Hexagonal Ti6SiC2 from first principles

Ti6SiC2 was modelled from Ti2Si (P-62m) by replacing 66.7% of the Si by C in an ordered pattern.

The geometry is from r2SCAN (VASP, 520 eV cutoff) under symmetry constraints. Values from PBEsol (ABINIT), the machine-learned potential MACE-MPA-0 and MS-PBEl (VASP) follow a separate relaxation.

Computing times, on virtual CPUs of a shared Intel Xeon server
Method | k-points | One run
r2SCAN (VASP) | 5×5×9 | not given
r2SCAN (GPAW) | 5×5×9 | 6.2 min on 8 CPUs
PBEsol (ABINIT) | 5×5×9 | not given
MS-PBEl (VASP) | 5×5×9 | not given
revTPSS (VASP) | 5×5×9 | not given
MACE-MPA-0 | n/a | under 1 s on 1 CPU
One run is the wall time to compute the 9-atom cell from scratch, at fixed geometry with those k-points, plus any analysis of its bands, orbitals and charges, which differs between methods.

The formation energy's elemental references include diamond-cubic C. MS-PBEl is a meta-GGA “made simple”, meant for molecules on metals. The density of states is a broadened average over interpolated bands, and can be 20% or more from the value at the Fermi level itself.

The crystal is hexagonal (P-6). Its primitive cell in extended XYZ format, in Å:
9
Lattice="6.4789 0 0 -3.2395 5.6109 0 0 0 3.1845" pbc="T T T"
C 0 0 0
C 0 3.741 1.592
Si 3.239 1.87 1.592
Ti -0.585 5.437 0
Ti 1.762 3.399 0
Ti -1.177 2.386 0
Ti 1.664 5.545 1.592
Ti 0.731 1.397 1.592
Ti -2.395 4.279 1.592

At 0 K, MACE-MPA-0 finds no imaginary vibration in a supercell of 18 atoms. Its r2SCAN energy of mixing from Ti2Si and Ti2C in the P-62m structure is −20 meV/atom.

Property | Method and value
Formation energy (eV/atom) | r2SCAN gives −0.577, PBEsol gives −0.566, MACE-MPA-0 gives −0.512, MS-PBEl gives −0.504
Volume per atom (Å³) | r2SCAN gives 12.86, PBEsol gives 12.57, MACE-MPA-0 gives 12.62, MS-PBEl gives 12.99
Bulk modulus (GPa) | MACE-MPA-0 gives 147
Density of states within 0.4 eV of E_F (states/eV per atom) | r2SCAN gives 0.56, PBEsol gives 0.66, MS-PBEl gives 0.59

It has no band gap in r2SCAN, and the states at the Fermi level are mainly Ti d.